Relaxed structures: InAlO3

Biaxial strain was applied to InAlO3 in the (0001) plane. Positive strain is tensile. Indices refer to the conventional cell of the ordered crystal (R3c). The atoms and the rest of the lattice relaxed, so that the only stress is the imposed one.

InAlO3 (R3c), relaxed in SCAN (VASP):
{"group": "R3c", "cell": {"a": 5.134, "c": 13.319}, "sites": [["Al", "6a", 0, 0, 0.1493], ["In", "6a", 0, 0, 0.3697], ["O", "18b", 0.0102, 0.4007, 0.4103]]}

InAlO3 (R3c), relaxed in SCAN+rVV10 (VASP):
{"group": "R3c", "cell": {"a": 5.128, "c": 13.29}, "sites": [["Al", "6a", 0, 0, 0.3506], ["In", "6a", 0, 0, 0.13], ["O", "18b", 0.0676, 0.3434, 0.9231]]}

InAlO3 (R3c), -0.5% biaxial strain in the (0001) plane, relaxed in r2SCAN (our DFT code):
{"group": "R3c", "cell": {"a": 5.116, "c": 13.379}, "sites": [["Al", "6a", 0, 0, 0.3507], ["In", "6a", 0, 0, 0.1306], ["O", "18b", 0.0673, 0.3437, 0.9229]]}

InAlO3 (R3c), -0.5% biaxial strain in the (0001) plane, relaxed in PBEsol (our DFT code):
{"group": "R3c", "cell": {"a": 5.122, "c": 13.39}, "sites": [["Al", "6a", 0, 0, 0.1495], ["In", "6a", 0, 0, 0.3697], ["O", "18b", 0.0107, 0.4007, 0.4103]]}

InAlO3 (R3c), -0.5% biaxial strain in the (0001) plane, relaxed in SCAN (VASP):
{"group": "R3c", "cell": {"a": 5.107, "c": 13.363}, "sites": [["Al", "6a", 0, 0, 0.3504], ["In", "6a", 0, 0, 0.1306], ["O", "18b", 0.0678, 0.3433, 0.923]]}

InAlO3 (R3c), -0.5% biaxial strain in the (0001) plane, relaxed in SCAN+rVV10 (VASP):
{"group": "R3c", "cell": {"a": 5.103, "c": 13.331}, "sites": [["Al", "6a", 0, 0, 0.1496], ["In", "6a", 0, 0, 0.3697], ["O", "18b", 0.01, 0.4013, 0.4103]]}

InAlO3 (R3c), -1% biaxial strain in the (0001) plane, relaxed in r2SCAN (our DFT code):
{"group": "R3c", "cell": {"a": 5.09, "c": 13.427}, "sites": [["Al", "6a", 0, 0, 0.1495], ["In", "6a", 0, 0, 0.369], ["O", "18b", 0.0101, 0.401, 0.4105]]}

InAlO3 (R3c), -1% biaxial strain in the (0001) plane, relaxed in SCAN (VASP):
{"group": "R3c", "cell": {"a": 5.082, "c": 13.406}, "sites": [["Al", "6a", 0, 0, 0.1498], ["In", "6a", 0, 0, 0.3692], ["O", "18b", 0.0098, 0.4016, 0.4103]]}

InAlO3 (R3c), -1% biaxial strain in the (0001) plane, relaxed in SCAN+rVV10 (VASP):
{"group": "R3c", "cell": {"a": 5.077, "c": 13.372}, "sites": [["Al", "6a", 0, 0, 0.3502], ["In", "6a", 0, 0, 0.1305], ["O", "18b", 0.0685, 0.3431, 0.9231]]}

InAlO3 (R3c), -1.5% biaxial strain in the (0001) plane, relaxed in r2SCAN (our DFT code):
{"group": "R3c", "cell": {"a": 5.064, "c": 13.476}, "sites": [["Al", "6a", 0, 0, 0.1498], ["In", "6a", 0, 0, 0.3687], ["O", "18b", 0.0099, 0.4014, 0.4105]]}

InAlO3 (R3c), -1.5% biaxial strain in the (0001) plane, relaxed in PBEsol (our DFT code):
{"group": "R3c", "cell": {"a": 5.07, "c": 13.491}, "sites": [["Al", "6a", 0, 0, 0.15], ["In", "6a", 0, 0, 0.369], ["O", "18b", 0.0103, 0.4014, 0.4103]]}

InAlO3 (R3c), -1.5% biaxial strain in the (0001) plane, relaxed in SCAN (VASP):
{"group": "R3c", "cell": {"a": 5.056, "c": 13.456}, "sites": [["Al", "6a", 0, 0, 0.15], ["In", "6a", 0, 0, 0.3688], ["O", "18b", 0.0096, 0.4019, 0.4104]]}

InAlO3 (R3c), -1.5% biaxial strain in the (0001) plane, relaxed in SCAN+rVV10 (VASP):
{"group": "R3c", "cell": {"a": 5.052, "c": 13.422}, "sites": [["Al", "6a", 0, 0, 0.35], ["In", "6a", 0, 0, 0.1308], ["O", "18b", 0.0689, 0.3429, 0.9231]]}

InAlO3 (R3c), -1.5% biaxial strain in the (0001) plane, other dimensions held, relaxed in r2SCAN (our DFT code):
{"group": "R3c", "cell": {"a": 5.064, "c": 13.333}, "sites": [["Al", "6a", 0, 0, 0.1497], ["In", "6a", 0, 0, 0.37], ["O", "18b", 0.0099, 0.402, 0.4101]]}

InAlO3 (R3c), -1.5% biaxial strain in the (0001) plane, other dimensions held, relaxed in PBEsol (our DFT code):
{"group": "R3c", "cell": {"a": 5.07, "c": 13.341}, "sites": [["Al", "6a", 0, 0, 0.1499], ["In", "6a", 0, 0, 0.3704], ["O", "18b", 0.0102, 0.402, 0.4099]]}

InAlO3 (R3c), -1.5% biaxial strain in the (0001) plane, other dimensions held, relaxed in SCAN (VASP):
{"group": "R3c", "cell": {"a": 5.056, "c": 13.321}, "sites": [["Al", "6a", 0, 0, 0.15], ["In", "6a", 0, 0, 0.3697], ["O", "18b", 0.0095, 0.4023, 0.4101]]}

InAlO3 (R3c), -1.5% biaxial strain in the (0001) plane, other dimensions held, relaxed in SCAN+rVV10 (VASP):
{"group": "R3c", "cell": {"a": 5.052, "c": 13.288}, "sites": [["Al", "6a", 0, 0, 0.35], ["In", "6a", 0, 0, 0.13], ["O", "18b", 0.0692, 0.3428, 0.9233]]}
